Relaxed structures: Pt2CuZn

One point defect at a time was put into Pt2CuZn: Pt vacancy; Zn-on-Pt antisite. The perfect cell has 32 atoms. Its lattice was held, and the atoms relaxed.

Pt2CuZn (P4/mmm), relaxed in r2SCAN (our DFT code):
{"group": "P4/mmm", "cell": {"a": 3.959, "c": 3.523}, "sites": [["Cu", "1a", 0, 0, 0], ["Pt", "2e", 0, 0.5, 0.5], ["Zn", "1c", 0.5, 0.5, 0]]}

Pt2CuZn (P4/mmm), relaxed in LDA (our DFT code):
{"group": "P4/mmm", "cell": {"a": 3.912, "c": 3.461}, "sites": [["Cu", "1a", 0, 0, 0], ["Pt", "2e", 0, 0.5, 0.5], ["Zn", "1c", 0.5, 0.5, 0]]}

A neutral Pt vacancy in Pt2CuZn (P4/mmm), 32-atom cell, relaxed in r2SCAN (our DFT code):
{"group": "Immm", "cell": {"a": 7.919, "b": 7.919, "c": 14.091}, "sites": [["Cu", "8l", 0, 0.2447, 0.1219], ["Cu", "8l", 0, 0.2507, 0.375], ["Pt", "2b", 0, 0.5, 0.5], ["Pt", "2c", 0, 0, 0.5], ["Pt", "2d", 0, 0.5, 0], ["Pt", "4i", 0, 0, 0.2481], ["Pt", "4j", 0, 0.5, 0.2506], ["Pt", "8k", 0.25, 0.25, 0.25], ["Pt", "8n", 0.2478, 0.2481, 0], ["Zn", "8m", 0.2433, 0, 0.1215], ["Zn", "8m", 0.2485, 0.5, 0.1253]]}

A neutral Pt vacancy in Pt2CuZn (P4/mmm), 32-atom cell, relaxed in PBEsol (VASP):
{"group": "Immm", "cell": {"a": 7.871, "b": 7.871, "c": 14.077}, "sites": [["Cu", "8l", 0, 0.2449, 0.3779], ["Cu", "8l", 0, 0.2509, 0.125], ["Pt", "2a", 0, 0, 0], ["Pt", "2b", 0, 0.5, 0.5], ["Pt", "2d", 0, 0.5, 0], ["Pt", "4i", 0, 0, 0.2512], ["Pt", "4j", 0, 0.5, 0.249], ["Pt", "8k", 0.25, 0.25, 0.25], ["Pt", "8n", 0.2483, 0.2489, 0.5], ["Zn", "8m", 0.2425, 0, 0.3786], ["Zn", "8m", 0.2483, 0.5, 0.3746]]}

A neutral Pt vacancy in Pt2CuZn (P4/mmm), 32-atom cell, relaxed in LDA (our DFT code):
{"group": "Immm", "cell": {"a": 7.824, "b": 7.824, "c": 13.844}, "sites": [["Cu", "8l", 0, 0.2441, 0.1221], ["Cu", "8l", 0, 0.2511, 0.3751], ["Pt", "2b", 0, 0.5, 0.5], ["Pt", "2c", 0, 0, 0.5], ["Pt", "2d", 0, 0.5, 0], ["Pt", "4i", 0, 0, 0.2493], ["Pt", "4j", 0, 0.5, 0.2509], ["Pt", "8k", 0.25, 0.25, 0.25], ["Pt", "8n", 0.248, 0.2484, 0], ["Zn", "8m", 0.2418, 0, 0.1214], ["Zn", "8m", 0.2482, 0.5, 0.1253]]}

A neutral Zn-on-Pt antisite in Pt2CuZn (P4/mmm), 32-atom cell, relaxed in r2SCAN (our DFT code):
{"group": "Immm", "cell": {"a": 7.919, "b": 7.919, "c": 14.091}, "sites": [["Cu", "8l", 0, 0.2502, 0.1244], ["Cu", "8l", 0, 0.2535, 0.3751], ["Pt", "2a", 0, 0, 0], ["Pt", "2c", 0, 0, 0.5], ["Pt", "2d", 0, 0.5, 0], ["Pt", "4i", 0, 0, 0.2526], ["Pt", "4j", 0, 0.5, 0.2505], ["Pt", "8k", 0.25, 0.25, 0.25], ["Pt", "8n", 0.2438, 0.2587, 0.5], ["Zn", "2b", 0, 0.5, 0.5], ["Zn", "8m", 0.2444, 0, 0.1276], ["Zn", "8m", 0.2494, 0.5, 0.1233]]}

A neutral Zn-on-Pt antisite in Pt2CuZn (P4/mmm), 32-atom cell, relaxed in PBEsol (VASP):
{"group": "Immm", "cell": {"a": 7.871, "b": 7.871, "c": 14.077}, "sites": [["Cu", "8l", 0, 0.2499, 0.3755], ["Cu", "8l", 0, 0.2533, 0.1249], ["Pt", "2a", 0, 0, 0], ["Pt", "2b", 0, 0.5, 0.5], ["Pt", "2c", 0, 0, 0.5], ["Pt", "4i", 0, 0, 0.2477], ["Pt", "4j", 0, 0.5, 0.2497], ["Pt", "8k", 0.25, 0.25, 0.25], ["Pt", "8n", 0.2446, 0.2576, 0], ["Zn", "2d", 0, 0.5, 0], ["Zn", "8m", 0.2452, 0, 0.3727], ["Zn", "8m", 0.2495, 0.5, 0.3765]]}

A neutral Zn-on-Pt antisite in Pt2CuZn (P4/mmm), 32-atom cell, relaxed in LDA (our DFT code):
{"group": "Immm", "cell": {"a": 7.824, "b": 7.824, "c": 13.844}, "sites": [["Cu", "8l", 0, 0.2497, 0.1245], ["Cu", "8l", 0, 0.2542, 0.3753], ["Pt", "2a", 0, 0, 0], ["Pt", "2c", 0, 0, 0.5], ["Pt", "2d", 0, 0.5, 0], ["Pt", "4i", 0, 0, 0.2526], ["Pt", "4j", 0, 0.5, 0.2499], ["Pt", "8k", 0.25, 0.25, 0.25], ["Pt", "8n", 0.2445, 0.2578, 0.5], ["Zn", "2b", 0, 0.5, 0.5], ["Zn", "8m", 0.2456, 0, 0.1273], ["Zn", "8m", 0.2495, 0.5, 0.1234]]}
